Computed properties of Cd2In3AlO8 (R-3m)

Cd2In3AlO8 was built from Mg2In3AlO8 (R-3m; itself made from MgIn2O4 by substitution) by replacing Mg by Cd.

Structure relaxed by PBEsol in the program VASP. Also run on that structure: the hybrid HSE06@PBE (GPAW). Relaxed separately: the machine-learned potential MACE-MPA-0.

Computing times, on virtual CPUs of a shared server
Method | k-points | One run
PBEsol (VASP) | 5×5×5 | not given
HSE06@PBE (GPAW) | 3×3×3 | 4 min on 4 CPUs
MACE-MPA-0 | n/a | under 1 s on 1 CPU
One run is the wall time to compute the 14-atom cell from scratch, at fixed geometry with those k-points, plus any analysis of its bands, orbitals and charges, which differs between methods.

Property | Method and value
Band gap (eV) | PBEsol gives 1.15, HSE06@PBE gives 2.66
Formation energy (eV/atom) | PBEsol gives −1.757, MACE-MPA-0 gives −1.824
Volume per atom (Å³) | PBEsol gives 13.03, MACE-MPA-0 gives 13.49
Bulk modulus (GPa) | MACE-MPA-0 gives 133
Harmonic-mean electron mass (m_e) | PBEsol gives 0.186

In PBEsol the gap is direct; the valence edge is mainly O p; the conduction edge is mainly O s, In s and Cd s.

At 0 K, MACE-MPA-0 finds no imaginary vibration at the zone centre.

The crystal is trigonal (R-3m). Its primitive cell in fractional coordinates:
a, b, c = 6.309, 6.309, 6.309 Å; α, β, γ = 61.23°, 61.23°, 61.23°
O 0.2372 0.2372 0.2372
O 0.7804 0.203 0.7804
O 0.203 0.7804 0.7804
O 0.7804 0.7804 0.203
O 0.797 0.2196 0.2196
O 0.2196 0.2196 0.797
O 0.7628 0.7628 0.7628
O 0.2196 0.797 0.2196
Cd 0.622 0.622 0.622
Cd 0.378 0.378 0.378
Al 0 0 0
In 0 0.5 0
In 0 0 0.5
In 0.5 0 0

Al has 6 O at 1.98 Å; Cd has 4 O at 2.16 to 2.20 Å; In has 6 O at 2.15 to 2.19 Å.